Magnetic moments of Cr4SiSb2 (I4/mcm)

The starting structure is that of V4SiSb2 (I4/mcm), with V replaced by Cr.

VASP relaxed the atoms and the lattice in PBE, with PBE PAW potentials (Si, Cr_pv, Sb), a 520 eV cutoff, Gaussian smearing of 0.1 eV and 6×6×6 k-points along the computed cell's own vectors. The spins are collinear and spin–orbit coupling is left out, so no moment has an orbital part. An atom's moment is the part within a sphere round it, so the atoms' moments needn't add up to the cell's. In a test, such moments on V to Ni lay typically 0.2 to 0.4 μB from measured ordered moments. In a test, a search of spin orders like the one below ended with antiparallel spins for three in four known antiferromagnets, and with parallel ones for seven in eight ferromagnets.

Computing times, on virtual CPUs of a shared Intel Xeon server
Method | k-points | Work | Runs | Total CPU time
PBE (VASP) | 6×6×6 | 1 cell of 14 atoms, relaxed | 6 | 5.1 h
A total includes any relaxation, mostly from another method's geometry, and further runs for band edges, spin states, other properties or references, whose cells and meshes can differ.

The PBE formation energy is against the pure elements, each relaxed by the same method, and has no fitted corrections. In a test on known compounds, such values lay typically 0.05 eV per atom from measured enthalpies, and over 0.18 in one case of ten.

Net spin moment of the 14-atom cell: PBE gives 11.16 μB
Formation energy: PBE gives 0.064 eV/atom
Volume: PBE gives 15.65 Å³ per atom

In PBE the state given has parallel spins, and no gap or one of under 0.1 eV. Its spins started with sizes of 3 μB on Cr. The crystal was first relaxed from a start with parallel spins, and two other patterns of signs were then tried at that geometry. The first state is the one given. The nearest other had antiparallel spins that cancel, and lay 9 meV per atom of Cr above it. So small a difference leaves the true order open. The relaxation kept the symmetry of the atoms and their starting spins. Any distortions of under 0.02 Å were then averaged out.

As the formation energy is positive, the crystal is unstable against its elements in this method.

The crystal is tetragonal, I4/mcm (No. 140), with a = 9.692 Å, c = 4.666 Å. These and the sites are of the conventional cell, and the computed one has 14 atoms.

Element | Site | Position | Spin moment in PBE (μB)
Si | 4a | 0, 0, 1/4 | −0.07
Cr | 16k | 0.2026, 0.0799, 0 | 1.41
Sb | 8h | 0.1458, 0.3542, 0 | −0.09